Relaxed structures: Ba2AuSb

In Ba2AuSb, one Ba atom in 16 was replaced by Ca, Sr or La. All runs used one cell of 32 atoms, in which the atoms and the lattice relaxed.

Ba2AuSb (P4/mmm), relaxed in HSE06:
{"group": "P4/mmm", "cell": {"a": 5.811, "c": 4.213}, "sites": [["Au", "1a", 0, 0, 0], ["Ba", "2e", 0, 0.5, 0.5], ["Sb", "1c", 0.5, 0.5, 0]]}

Ca substituting for Ba in Ba2AuSb (P4/mmm), 1 in 16, relaxed in r2SCAN:
{"group": "Immm", "cell": {"a": 11.49, "b": 11.628, "c": 16.704}, "sites": [["Au", "8l", 0, 0.2477, 0.3728], ["Au", "8l", 0, 0.2657, 0.1147], ["Ba", "2a", 0, 0, 0], ["Ba", "2b", 0, 0.5, 0.5], ["Ba", "2c", 0, 0, 0.5], ["Ba", "4i", 0, 0, 0.2523], ["Ba", "4j", 0, 0.5, 0.248], ["Ba", "8k", 0.25, 0.25, 0.25], ["Ba", "8n", 0.247, 0.2504, 0], ["Ca", "2d", 0, 0.5, 0], ["Sb", "8m", 0.2408, 0.5, 0.121], ["Sb", "8m", 0.2499, 0.5, 0.3737]]}

Ca substituting for Ba in Ba2AuSb (P4/mmm), 1 in 16, relaxed in PBEsol:
{"group": "Immm", "cell": {"a": 11.26, "b": 11.397, "c": 16.408}, "sites": [["Au", "8l", 0, 0.2308, 0.1147], ["Au", "8l", 0, 0.252, 0.3737], ["Ba", "2b", 0, 0.5, 0.5], ["Ba", "2c", 0, 0, 0.5], ["Ba", "2d", 0, 0.5, 0], ["Ba", "4i", 0, 0, 0.249], ["Ba", "4j", 0, 0.5, 0.2529], ["Ba", "8k", 0.25, 0.25, 0.25], ["Ba", "8n", 0.2482, 0.2502, 0], ["Ca", "2a", 0, 0, 0], ["Sb", "8m", 0.2403, 0, 0.121], ["Sb", "8m", 0.25, 0.5, 0.1263]]}

Ca substituting for Ba in Ba2AuSb (P4/mmm), 1 in 16, relaxed in HSE06:
{"group": "Immm", "cell": {"a": 11.501, "b": 11.62, "c": 16.762}, "sites": [["Au", "8l", 0, 0.2349, 0.1162], ["Au", "8l", 0, 0.2521, 0.3733], ["Ba", "2b", 0, 0.5, 0.5], ["Ba", "2c", 0, 0, 0.5], ["Ba", "2d", 0, 0.5, 0], ["Ba", "4i", 0, 0, 0.2483], ["Ba", "4j", 0, 0.5, 0.2512], ["Ba", "8k", 0.25, 0.25, 0.25], ["Ba", "8n", 0.2473, 0.2493, 0], ["Ca", "2a", 0, 0, 0], ["Sb", "8m", 0.241, 0, 0.1213], ["Sb", "8m", 0.2496, 0, 0.3739]]}

Sr substituting for Ba in Ba2AuSb (P4/mmm), 1 in 16, relaxed in r2SCAN:
{"group": "Immm", "cell": {"a": 11.546, "b": 11.628, "c": 16.749}, "sites": [["Au", "8l", 0, 0.2489, 0.3737], ["Au", "8l", 0, 0.2559, 0.1212], ["Ba", "2a", 0, 0, 0], ["Ba", "2b", 0, 0.5, 0.5], ["Ba", "2c", 0, 0, 0.5], ["Ba", "4i", 0, 0, 0.2511], ["Ba", "4j", 0, 0.5, 0.2488], ["Ba", "8k", 0.25, 0.25, 0.25], ["Ba", "8n", 0.2483, 0.2501, 0], ["Sb", "8m", 0.2451, 0.5, 0.1229], ["Sb", "8m", 0.2498, 0.5, 0.3743], ["Sr", "2d", 0, 0.5, 0]]}

Sr substituting for Ba in Ba2AuSb (P4/mmm), 1 in 16, relaxed in PBEsol:
{"group": "Immm", "cell": {"a": 11.322, "b": 11.394, "c": 16.443}, "sites": [["Au", "8l", 0, 0.2434, 0.1216], ["Au", "8l", 0, 0.2505, 0.3743], ["Ba", "2b", 0, 0.5, 0.5], ["Ba", "2c", 0, 0, 0.5], ["Ba", "2d", 0, 0.5, 0], ["Ba", "4i", 0, 0, 0.2492], ["Ba", "4j", 0, 0.5, 0.2514], ["Ba", "8k", 0.25, 0.25, 0.25], ["Ba", "8n", 0.2488, 0.2502, 0], ["Sb", "8m", 0.2451, 0, 0.1229], ["Sb", "8m", 0.2499, 0, 0.3743], ["Sr", "2a", 0, 0, 0]]}

Sr substituting for Ba in Ba2AuSb (P4/mmm), 1 in 16, relaxed in HSE06:
{"group": "Immm", "cell": {"a": 11.555, "b": 11.626, "c": 16.802}, "sites": [["Au", "8l", 0, 0.2443, 0.1216], ["Au", "8l", 0, 0.2508, 0.374], ["Ba", "2b", 0, 0.5, 0.5], ["Ba", "2c", 0, 0, 0.5], ["Ba", "2d", 0, 0.5, 0], ["Ba", "4i", 0, 0, 0.2489], ["Ba", "4j", 0, 0.5, 0.2507], ["Ba", "8k", 0.25, 0.25, 0.25], ["Ba", "8n", 0.2484, 0.2497, 0], ["Sb", "8m", 0.2453, 0, 0.123], ["Sb", "8m", 0.2498, 0, 0.3744], ["Sr", "2a", 0, 0, 0]]}

La substituting for Ba in Ba2AuSb (P4/mmm), 1 in 16, relaxed in r2SCAN:
{"group": "Immm", "cell": {"a": 11.404, "b": 11.595, "c": 16.979}, "sites": [["Au", "8l", 0, 0.2285, 0.1076], ["Au", "8l", 0, 0.2529, 0.3722], ["Ba", "2b", 0, 0.5, 0.5], ["Ba", "2c", 0, 0, 0.5], ["Ba", "2d", 0, 0.5, 0], ["Ba", "4i", 0, 0, 0.2519], ["Ba", "4j", 0, 0.5, 0.2551], ["Ba", "8k", 0.25, 0.25, 0.25], ["Ba", "8n", 0.2483, 0.2471, 0.5], ["La", "2a", 0, 0, 0], ["Sb", "8m", 0.2394, 0, 0.1215], ["Sb", "8m", 0.248, 0.5, 0.1269]]}

La substituting for Ba in Ba2AuSb (P4/mmm), 1 in 16, relaxed in PBEsol:
{"group": "Immm", "cell": {"a": 11.185, "b": 11.36, "c": 16.667}, "sites": [["Au", "8l", 0, 0.247, 0.3735], ["Au", "8l", 0, 0.2743, 0.1095], ["Ba", "2a", 0, 0, 0], ["Ba", "2b", 0, 0.5, 0.5], ["Ba", "2c", 0, 0, 0.5], ["Ba", "4i", 0, 0, 0.2552], ["Ba", "4j", 0, 0.5, 0.2527], ["Ba", "8k", 0.25, 0.25, 0.25], ["Ba", "8n", 0.2474, 0.2529, 0.5], ["La", "2d", 0, 0.5, 0], ["Sb", "8m", 0.2394, 0.5, 0.1218], ["Sb", "8m", 0.2479, 0, 0.1266]]}

La substituting for Ba in Ba2AuSb (P4/mmm), 1 in 16, relaxed in HSE06:
{"group": "Immm", "cell": {"a": 11.387, "b": 11.581, "c": 17.061}, "sites": [["Au", "8l", 0, 0.2474, 0.3729], ["Au", "8l", 0, 0.2722, 0.1089], ["Ba", "2a", 0, 0, 0], ["Ba", "2b", 0, 0.5, 0.5], ["Ba", "2c", 0, 0, 0.5], ["Ba", "4i", 0, 0, 0.2541], ["Ba", "4j", 0, 0.5, 0.2521], ["Ba", "8k", 0.25, 0.25, 0.25], ["Ba", "8n", 0.2487, 0.2531, 0.5], ["La", "2d", 0, 0.5, 0], ["Sb", "8m", 0.2387, 0.5, 0.1215], ["Sb", "8m", 0.2482, 0, 0.1267]]}
